Relaxed structures: Ba3SrHf4O12

Biaxial strain was applied to Ba3SrHf4O12 in the (001) plane. Positive strain is tensile. Indices refer to the conventional cell of the ordered crystal (Amm2). On the tetragonal axes of the simpler crystal in which Ba and Sr aren't told apart, (001) is of the type {001}. The atoms and the rest of the lattice relaxed, so that the only stress is the imposed one.

Ba3SrHf4O12 (Amm2), relaxed in PBEsol:
{"group": "Amm2", "cell": {"a": 8.25, "b": 8.253, "c": 8.316}, "sites": [["Ba", "2a", 0, 0, 0.0004], ["Ba", "2b", 0.5, 0, 0.4998], ["Ba", "2b", 0.5, 0, 0.9966], ["Hf", "8f", 0.2481, 0.2498, 0.2501], ["O", "4c", 0.2145, 0, 0.2616], ["O", "4c", 0.2775, 0, 0.7467], ["O", "4d", 0, 0.2143, 0.742], ["O", "4e", 0.5, 0.2223, 0.2482], ["O", "8f", 0.2473, 0.2453, 0.9999], ["Sr", "2a", 0, 0, 0.5059]]}

Ba3SrHf4O12 (Amm2), relaxed in r2SCAN:
{"group": "Amm2", "cell": {"a": 8.303, "b": 8.306, "c": 8.341}, "sites": [["Ba", "2a", 0, 0, 0.0002], ["Ba", "2b", 0.5, 0, 0.5003], ["Ba", "2b", 0.5, 0, 0.9977], ["Hf", "8f", 0.2481, 0.2499, 0.2501], ["O", "4c", 0.2231, 0, 0.2581], ["O", "4c", 0.2692, 0, 0.7482], ["O", "4d", 0, 0.2232, 0.7435], ["O", "4e", 0.5, 0.2301, 0.2485], ["O", "8f", 0.247, 0.2481, 0.9998], ["Sr", "2a", 0, 0, 0.5054]]}

Ba3SrHf4O12 (Amm2), +1.2% biaxial strain in the (001) plane, relaxed in PBEsol:
{"group": "Amm2", "cell": {"a": 8.349, "b": 8.352, "c": 8.256}, "sites": [["Ba", "2a", 0, 0, 0.0017], ["Ba", "2b", 0.5, 0, 0.499], ["Ba", "2b", 0.5, 0, 0.9954], ["Hf", "8f", 0.2482, 0.2496, 0.2501], ["O", "4c", 0.2215, 0, 0.2671], ["O", "4c", 0.2687, 0, 0.7388], ["O", "4d", 0, 0.2224, 0.7425], ["O", "4e", 0.5, 0.2295, 0.2492], ["O", "8f", 0.2487, 0.2379, 0.9998], ["Sr", "2a", 0, 0, 0.509]]}

Ba3SrHf4O12 (Amm2), +1.2% biaxial strain in the (001) plane, relaxed in r2SCAN:
{"group": "Amm2", "cell": {"a": 8.402, "b": 8.406, "c": 8.285}, "sites": [["Ba", "2a", 0, 0, 0.0007], ["Ba", "2b", 0.5, 0, 0.4999], ["Ba", "2b", 0.5, 0, 0.9978], ["Hf", "8f", 0.2481, 0.2498, 0.2501], ["O", "4c", 0.2322, 0, 0.2604], ["O", "4c", 0.259, 0, 0.7429], ["O", "4d", 0, 0.2336, 0.7452], ["O", "4e", 0.5, 0.2386, 0.2492], ["O", "8f", 0.248, 0.2439, 0.9998], ["Sr", "2a", 0, 0, 0.5063]]}

Ba3SrHf4O12 (Amm2), +2.4% biaxial strain in the (001) plane, relaxed in PBEsol:
{"group": "Amm2", "cell": {"a": 8.448, "b": 8.451, "c": 8.198}, "sites": [["Ba", "2a", 0, 0, 0.0026], ["Ba", "2b", 0.5, 0, 0.4988], ["Ba", "2b", 0.5, 0, 0.9957], ["Hf", "8f", 0.2481, 0.2496, 0.2501], ["O", "4c", 0.2291, 0, 0.2718], ["O", "4c", 0.2591, 0, 0.7311], ["O", "4d", 0, 0.231, 0.7433], ["O", "4e", 0.5, 0.2373, 0.2498], ["O", "8f", 0.2498, 0.2309, 0.9998], ["Sr", "2a", 0, 0, 0.5113]]}

Ba3SrHf4O12 (Amm2), +3.6% biaxial strain in the (001) plane, relaxed in PBEsol:
{"group": "Amm2", "cell": {"a": 8.547, "b": 8.55, "c": 8.148}, "sites": [["Ba", "2a", 0, 0, 0.0026], ["Ba", "2b", 0.5, 0, 0.4995], ["Ba", "2b", 0.5, 0, 0.9975], ["Hf", "8f", 0.248, 0.2497, 0.2501], ["O", "4c", 0.236, 0, 0.2738], ["O", "4c", 0.2511, 0, 0.7267], ["O", "4d", 0, 0.239, 0.745], ["O", "4e", 0.5, 0.244, 0.2498], ["O", "8f", 0.2505, 0.2269, 0.9997], ["Sr", "2a", 0, 0, 0.5106]]}

Ba3SrHf4O12 (Amm2), +3.6% biaxial strain in the (001) plane, other dimensions held, relaxed in PBEsol:
{"group": "Amm2", "cell": {"a": 8.547, "b": 8.55, "c": 8.316}, "sites": [["Ba", "2a", 0, 0, 0.0028], ["Ba", "2b", 0.5, 0, 0.5006], ["Ba", "2b", 0.5, 0, 0.9978], ["Hf", "8f", 0.2483, 0.2495, 0.2503], ["O", "4c", 0.2365, 0, 0.262], ["O", "4c", 0.2545, 0, 0.7369], ["O", "4d", 0, 0.2356, 0.7437], ["O", "4e", 0.5, 0.2427, 0.2492], ["O", "8f", 0.2491, 0.2389, 0.9993], ["Sr", "2a", 0, 0, 0.5167]]}
